Relaxed structures: Ge5C

In Ge5C, every Ge atom was replaced by Si or Sn. Each began in the structure of Ge5C, and the atoms and the lattice relaxed within its symmetry.

Ge5C (P3m1), relaxed in MS-PBEl (VASP):
{"group": "P3m1", "cell": {"a": 3.786, "c": 9.319}, "sites": [["C", "1a", 0, 0, 0.2435], ["Ge", "1a", 0, 0, 0.0309], ["Ge", "1b", "1/3", "2/3", 0.3062], ["Ge", "1b", "1/3", "2/3", 0.5703], ["Ge", "1c", "2/3", "1/3", 0.6689], ["Ge", "1c", "2/3", "1/3", 0.9303]]}

Ge5C (P3m1), relaxed in vdW-DF (SIESTA):
{"group": "P3m1", "cell": {"a": 3.942, "c": 9.674}, "sites": [["C", "1a", 0, 0, 0.2433], ["Ge", "1a", 0, 0, 0.032], ["Ge", "1b", "1/3", "2/3", 0.3055], ["Ge", "1b", "1/3", "2/3", 0.5699], ["Ge", "1c", "2/3", "1/3", 0.6688], ["Ge", "1c", "2/3", "1/3", 0.9305]]}

Si5C (P3m1), relaxed in MS-PBEl (VASP):
{"group": "P3m1", "cell": {"a": 3.615, "c": 8.984}, "sites": [["C", "1a", 0, 0, 0.2446], ["Si", "1a", 0, 0, 0.0309], ["Si", "1b", "1/3", "2/3", 0.3075], ["Si", "1b", "1/3", "2/3", 0.5689], ["Si", "1c", "2/3", "1/3", 0.6686], ["Si", "1c", "2/3", "1/3", 0.9295]]}

Si5C (P3m1), relaxed in vdW-DF (SIESTA):
{"group": "P3m1", "cell": {"a": 3.678, "c": 9.105}, "sites": [["C", "1a", 0, 0, 0.2438], ["Si", "1a", 0, 0, 0.0301], ["Si", "1b", "1/3", "2/3", 0.3081], ["Si", "1b", "1/3", "2/3", 0.5699], ["Si", "1c", "2/3", "1/3", 0.6684], ["Si", "1c", "2/3", "1/3", 0.9297]]}

Sn5C (P3m1), relaxed in r2SCAN (our DFT code):
{"group": "P3m1", "cell": {"a": 4.289, "c": 10.822}, "sites": [["C", "1a", 0, 0, 0.2465], ["Sn", "1a", 0, 0, 0.0442], ["Sn", "1b", "1/3", "2/3", 0.2967], ["Sn", "1b", "1/3", "2/3", 0.561], ["Sn", "1c", "2/3", "1/3", 0.6716], ["Sn", "1c", "2/3", "1/3", 0.93]]}

Sn5C (P3m1), relaxed in MS-PBEl (VASP):
{"group": "P3m1", "cell": {"a": 4.284, "c": 10.907}, "sites": [["C", "1a", 0, 0, 0.2477], ["Sn", "1a", 0, 0, 0.0458], ["Sn", "1b", "1/3", "2/3", 0.295], ["Sn", "1b", "1/3", "2/3", 0.5593], ["Sn", "1c", "2/3", "1/3", 0.6724], ["Sn", "1c", "2/3", "1/3", 0.9298]]}

Sn5C (P3m1), relaxed in vdW-DF (SIESTA):
{"group": "P3m1", "cell": {"a": 4.454, "c": 11.245}, "sites": [["C", "1a", 0, 0, 0.2454], ["Sn", "1a", 0, 0, 0.045], ["Sn", "1b", "1/3", "2/3", 0.2962], ["Sn", "1b", "1/3", "2/3", 0.5614], ["Sn", "1c", "2/3", "1/3", 0.6714], ["Sn", "1c", "2/3", "1/3", 0.9306]]}

Si5C (P3m1), held on the lattice of Ge5C, relaxed in r2SCAN (our DFT code):
{"group": "P3m1", "cell": {"a": 3.779, "c": 9.314}, "sites": [["C", "1a", 0, 0, 0.2401], ["Si", "1a", 0, 0, 0.03], ["Si", "1b", "1/3", "2/3", 0.3082], ["Si", "1b", "1/3", "2/3", 0.572], ["Si", "1c", "2/3", "1/3", 0.6679], ["Si", "1c", "2/3", "1/3", 0.9319]]}

Si5C (P3m1), held on the lattice of Ge5C, relaxed in MS-PBEl (VASP):
{"group": "P3m1", "cell": {"a": 3.786, "c": 9.317}, "sites": [["C", "1a", 0, 0, 0.2401], ["Si", "1a", 0, 0, 0.0294], ["Si", "1b", "1/3", "2/3", 0.3083], ["Si", "1b", "1/3", "2/3", 0.5723], ["Si", "1c", "2/3", "1/3", 0.6678], ["Si", "1c", "2/3", "1/3", 0.9321]]}

Si5C (P3m1), held on the lattice of Ge5C, relaxed in vdW-DF (SIESTA):
{"group": "P3m1", "cell": {"a": 3.942, "c": 9.673}, "sites": [["C", "1a", 0, 0, 0.2368], ["Si", "1a", 0, 0, 0.0292], ["Si", "1b", "1/3", "2/3", 0.3081], ["Si", "1b", "1/3", "2/3", 0.5744], ["Si", "1c", "2/3", "1/3", 0.6679], ["Si", "1c", "2/3", "1/3", 0.9335]]}
